Ga3AlSeTe5 (Cm)

The starting structure is that of Ga2Te3 (Imm2), with 1/6 of the Te replaced by Se and 1/4 of the Ga replaced by Al in one ordered arrangement.

The geometry is from HSE06 (our DFT code, 420 eV cutoff) under symmetry constraints. Values from r2SCAN (our DFT code) and the machine-learned potential PET-OMAD-S follow a separate relaxation.

Computing times, on virtual CPUs of a shared AMD EPYC server
Method | k-points | One run
HSE06 (our DFT code) | 7×7×3 | 1.9 min on 8 CPUs
r2SCAN (our DFT code) | 7×7×3 | 3.4 min on 1 CPU
r2SCAN+rVV10 (our DFT code) | 7×7×3 | 64 s on 2 CPUs
HISS (our DFT code) | 4×4×2 | 92 s on 2 CPUs
PET-OMAD-S | n/a | under 1 s on 1 CPU
One run is the wall time to compute the 10-atom cell from scratch, at fixed geometry with those k-points, plus any analysis of its bands, orbitals and charges, which differs between methods.

Spin-orbit coupling is left out of the properties listed below, though the crystal holds Te.

{"space_group": "Cm (No. 8)", "abc_angstrom": [13.821, 4.17, 12.167], "angles": [90, 116.04, 90], "sites": [["Al", "2a", 0.3372, 0, 0.1721], ["Ga", "2a", 0.3461, 0, 0.6811], ["Ga", "2a", 0.654, 0, 0.8316], ["Ga", "2a", 0.6628, 0, 0.3385], ["Se", "2a", 0.5012, 0, 0.871], ["Te", "2a", 0.8371, 0, 0.0355], ["Te", "2a", 0.1599, 0, 0.697], ["Te", "2a", 0.8464, 0, 0.5432], ["Te", "2a", 0.1572, 0, 0.1981], ["Te", "2a", 0.4982, 0, 0.382]]}

Band gap (eV): HSE06 gives 1.25, r2SCAN gives 0.83
Formation energy (eV/atom): HSE06 gives −0.495, r2SCAN gives −0.479, PET-OMAD-S gives −0.335
Volume per atom (Å³): HSE06 gives 31.50, r2SCAN gives 31.42, PET-OMAD-S gives 29.70
Bulk modulus (GPa): PET-OMAD-S gives 25

In HSE06 the gap is indirect. Local-orbital LDA in the program CP2K disagrees on the band gap, giving 0.28 eV. WC in the program GPAW disagrees on the band gap, giving 0.41 eV.

At 0 K, PBEsol in our DFT code finds no imaginary vibration at the zone centre.